Relaxed structures: WS2

A uniaxial stress strained WS2 along [001]. Positive strain is tensile. The atoms and the rest of the lattice relaxed, so that the only stress is the imposed one.

WS2 (P21/c), -1% uniaxial strain along [001], relaxed in PBEsol (VASP):
{"group": "P2_1/c", "cell": {"a": 6.079, "b": 5.978, "c": 6.121, "beta": 116.16}, "sites": [["S", "4e", 0.1507, 0.6505, 0.3328], ["S", "4e", 0.357, 0.1364, 0.6279], ["W", "4e", 0.2205, 0.0077, 0.2045]]}

WS2 (P21/c), -2% uniaxial strain along [001], relaxed in PBEsol (VASP) (doubtful):
{"group": "P2_1/c", "cell": {"a": 6.065, "b": 5.99, "c": 6.059, "beta": 115.77}, "sites": [["S", "4e", 0.1508, 0.65, 0.3306], ["S", "4e", 0.357, 0.1352, 0.6304], ["W", "4e", 0.2202, 0.0078, 0.2048]]}

WS2 (P21/c), -3% uniaxial strain along [001], relaxed in PBEsol (VASP) (doubtful):
{"group": "P2_1/c", "cell": {"a": 6.051, "b": 6.0, "c": 5.997, "beta": 115.36}, "sites": [["S", "4e", 0.1507, 0.6496, 0.3283], ["S", "4e", 0.3573, 0.1342, 0.6327], ["W", "4e", 0.22, 0.0079, 0.2051]]}

WS2 (P21/c), -3% uniaxial strain along [001], other dimensions held, relaxed in PBEsol (VASP) (doubtful):
{"group": "P2_1/c", "cell": {"a": 6.062, "b": 5.968, "c": 5.997, "beta": 115.87}, "sites": [["S", "4e", 0.1514, 0.6483, 0.3282], ["S", "4e", 0.3568, 0.1333, 0.6346], ["W", "4e", 0.2202, 0.0079, 0.206]]}
